Relaxed structures: MnFe2Ni3

Films of MnFe2Ni3 with (100) faces were cut to different thicknesses. Each has the bulk's composition, and bare surfaces. Indices refer to the conventional cell of the ordered crystal (C2/m). The in-plane lattice was held at the bulk's, and all atoms relaxed.

The (100) surface of MnFe2Ni3 (C2/m), 3.7 Å film, spin-polarized, relaxed in r2SCAN:
6
Lattice="7.1715 0 0 0 2.5817 0 0 0 15.4769" pbc="T T F"
Fe 3.775 1.291 6.509
Ni 0.017 1.291 6.693
Mn 1.82 0 7.738
Ni 5.406 0 7.738
Ni 3.624 1.291 8.784
Fe 7.037 1.291 8.967

The (100) surface of MnFe2Ni3 (C2/m), 3.7 Å film, spin-polarized, relaxed in PBEsol:
6
Lattice="7.0154 0 0 0 2.4543 0 0 0 15.4769" pbc="T T F"
Fe 3.575 1.227 6.532
Ni 0.033 1.227 6.625
Mn 1.781 0 7.738
Ni 5.288 0 7.738
Ni 3.529 1.227 8.852
Fe 7.002 1.227 8.944

The (100) surface of MnFe2Ni3 (C2/m), 7.4 Å film, spin-polarized, relaxed in r2SCAN:
12
Lattice="7.1715 0 0 0 2.5817 0 0 0 19.1895" pbc="T T F"
Fe 3.947 1.291 6.452
Ni 7.167 1.291 6.684
Mn 1.95 0 7.52
Ni 5.405 0 7.786
Fe 0.085 1.291 8.973
Ni 3.629 1.291 8.995
Ni 1.833 0 10.195
Fe 5.377 0 10.217
Ni 0.056 1.291 11.403
Mn 3.511 1.291 11.669
Ni 5.466 0 12.506
Fe 1.514 0 12.738

The (100) surface of MnFe2Ni3 (C2/m), 7.4 Å film, spin-polarized, relaxed in PBEsol:
12
Lattice="7.0154 0 0 0 2.4543 0 0 0 19.1895" pbc="T T F"
Fe 3.541 1.227 6.549
Ni 0.041 1.227 6.612
Mn 1.786 0 7.687
Ni 5.283 0 7.7
Fe 0.035 1.227 8.979
Ni 3.54 1.227 8.967
Ni 1.803 0 10.223
Fe 5.308 0 10.21
Ni 0.059 1.227 11.49
Mn 3.556 1.227 11.502
Fe 1.802 0 12.641
Ni 5.301 0 12.577

The (100) surface of MnFe2Ni3 (C2/m), 14.9 Å film, spin-polarized, relaxed in r2SCAN:
24
Lattice="7.1715 0 0 0 2.5817 0 0 0 26.6146" pbc="T T F"
Fe 4.098 1.291 6.413
Ni 0.19 1.291 6.626
Mn 2.115 0 7.499
Ni 5.596 0 7.715
Fe 0.251 1.291 8.921
Ni 3.823 1.291 8.918
Ni 1.965 0 10.157
Fe 5.592 0 10.151
Ni 0.164 1.291 11.377
Mn 3.708 1.291 11.458
Ni 5.539 0 12.644
Fe 1.823 0 12.717
Fe 0.107 1.291 13.898
Ni 3.563 1.291 13.971
Ni 1.766 0 15.238
Mn 5.394 0 15.157
Fe 3.51 1.291 16.463
Ni 7.137 1.291 16.458
Fe 1.679 0 17.694
Ni 5.279 0 17.697
Ni 3.506 1.291 18.9
Mn 6.987 1.291 19.115
Ni 1.74 0 19.989
Fe 5.004 0 20.202

The (100) surface of MnFe2Ni3 (C2/m), 14.9 Å film, spin-polarized, relaxed in PBEsol (doubtful):
24
Lattice="7.0154 0 0 0 2.4543 0 0 0 26.6146" pbc="T T F"
Fe 3.552 1.227 6.54
Ni 0.042 1.227 6.621
Mn 1.8 0 7.683
Ni 5.286 0 7.715
Fe 0.031 1.227 8.988
Ni 3.542 1.227 8.968
Ni 1.799 0 10.213
Fe 5.3 0 10.218
Mn 3.565 1.227 11.444
Ni 0.055 1.227 11.46
Fe 1.826 0 12.687
Ni 5.33 0 12.693
Fe 0.063 1.227 13.928
Ni 3.574 1.227 13.922
Ni 1.834 0 15.155
Mn 5.339 0 15.171
Ni 0.09 1.227 16.402
Fe 3.604 1.227 16.397
Fe 1.857 0 17.627
Ni 5.362 0 17.647
Mn 0.089 1.227 18.931
Ni 3.618 1.227 18.9
Ni 1.846 0 19.994
Fe 5.352 0 20.074
